Relaxed structures: PtNi4

A uniaxial stress strained PtNi4 along [110]. Positive strain is tensile. Indices refer to the conventional cell of the ordered crystal (I4/m). On the cubic axes of the simpler crystal in which Ni and Pt aren't told apart, [110] is of the type <210>. The atoms and the rest of the lattice relaxed, so that the only stress is the imposed one.

PtNi4 (I4/m), spin-polarized, relaxed in HSE06:
{"group": "I4/m", "cell": {"a": 5.653, "c": 3.864}, "sites": [["Ni", "8h", 0.0976, 0.6995, 0.5], ["Pt", "2a", 0, 0, 0]]}

PtNi4 (I4/m), -1.5% uniaxial strain along [110], spin-polarized, relaxed in r2SCAN:
{"group": "C2/m", "cell": {"a": 7.908, "b": 3.627, "c": 5.621, "beta": 134.24}, "sites": [["Ni", "4i", 0.0946, 0.5, 0.7892], ["Ni", "4i", 0.196, 0, 0.6003], ["Pt", "2a", 0, 0, 0]]}

PtNi4 (I4/m), -1.5% uniaxial strain along [110], spin-polarized, relaxed in PBEsol:
{"group": "C2/m", "cell": {"a": 7.868, "b": 3.604, "c": 5.59, "beta": 134.24}, "sites": [["Ni", "4i", 0.0953, 0.5, 0.7904], ["Ni", "4i", 0.1964, 0, 0.6002], ["Pt", "2a", 0, 0, 0]]}

PtNi4 (I4/m), -1.5% uniaxial strain along [110], spin-polarized, relaxed in HSE06:
{"group": "C2/m", "cell": {"a": 7.877, "b": 3.861, "c": 5.538, "beta": 132.61}, "sites": [["Ni", "4i", 0.0968, 0.5, 0.7907], ["Ni", "4i", 0.2032, 0, 0.6064], ["Pt", "2a", 0, 0, 0]]}

PtNi4 (I4/m), -3% uniaxial strain along [110], spin-polarized, relaxed in r2SCAN:
{"group": "C2/m", "cell": {"a": 7.787, "b": 3.654, "c": 5.559, "beta": 133.37}, "sites": [["Ni", "4i", 0.0932, 0.5, 0.7872], ["Ni", "4i", 0.1971, 0, 0.602], ["Pt", "2a", 0, 0, 0]]}

PtNi4 (I4/m), -3% uniaxial strain along [110], spin-polarized, relaxed in PBEsol:
{"group": "C2/m", "cell": {"a": 7.748, "b": 3.633, "c": 5.526, "beta": 133.36}, "sites": [["Ni", "4i", 0.094, 0.5, 0.7887], ["Ni", "4i", 0.1974, 0, 0.6019], ["Pt", "2a", 0, 0, 0]]}

PtNi4 (I4/m), -3% uniaxial strain along [110], spin-polarized, relaxed in HSE06:
{"group": "C2/m", "cell": {"a": 7.76, "b": 3.887, "c": 5.463, "beta": 131.36}, "sites": [["Ni", "4i", 0.0958, 0.5, 0.7889], ["Ni", "4i", 0.2041, 0, 0.6077], ["Pt", "2a", 0, 0, 0]]}

PtNi4 (I4/m), -4.5% uniaxial strain along [110], spin-polarized, relaxed in r2SCAN:
{"group": "C2/m", "cell": {"a": 7.667, "b": 3.683, "c": 5.491, "beta": 132.36}, "sites": [["Ni", "4i", 0.0917, 0.5, 0.7851], ["Ni", "4i", 0.1982, 0, 0.6039], ["Pt", "2a", 0, 0, 0]]}

PtNi4 (I4/m), -4.5% uniaxial strain along [110], spin-polarized, relaxed in PBEsol:
{"group": "C2/m", "cell": {"a": 7.628, "b": 3.663, "c": 5.456, "beta": 132.34}, "sites": [["Ni", "4i", 0.0928, 0.5, 0.787], ["Ni", "4i", 0.1985, 0, 0.6038], ["Pt", "2a", 0, 0, 0]]}

PtNi4 (I4/m), -4.5% uniaxial strain along [110], spin-polarized, relaxed in HSE06:
{"group": "C2/m", "cell": {"a": 7.645, "b": 3.918, "c": 5.38, "beta": 129.94}, "sites": [["Ni", "4i", 0.095, 0.5, 0.7874], ["Ni", "4i", 0.205, 0, 0.6092], ["Pt", "2a", 0, 0, 0]]}

PtNi4 (I4/m), -4.5% uniaxial strain along [110], other dimensions held, spin-polarized, relaxed in r2SCAN:
{"group": "C2/m", "cell": {"a": 7.667, "b": 3.601, "c": 5.551, "beta": 133.68}, "sites": [["Ni", "4i", 0.0959, 0.5, 0.3995], ["Ni", "4i", 0.1941, 0, 0.7863], ["Pt", "2a", 0, 0, 0]]}

PtNi4 (I4/m), -4.5% uniaxial strain along [110], other dimensions held, spin-polarized, relaxed in PBEsol:
{"group": "C2/m", "cell": {"a": 7.628, "b": 3.576, "c": 5.523, "beta": 133.68}, "sites": [["Ni", "4i", 0.0963, 0.5, 0.3997], ["Ni", "4i", 0.1947, 0, 0.7877], ["Pt", "2a", 0, 0, 0]]}

PtNi4 (I4/m), -4.5% uniaxial strain along [110], other dimensions held, spin-polarized, relaxed in HSE06:
{"group": "C2/m", "cell": {"a": 7.635, "b": 3.865, "c": 5.527, "beta": 133.68}, "sites": [["Ni", "4i", 0.0963, 0.5, 0.3966], ["Ni", "4i", 0.1985, 0, 0.7917], ["Pt", "2a", 0, 0, 0]]}
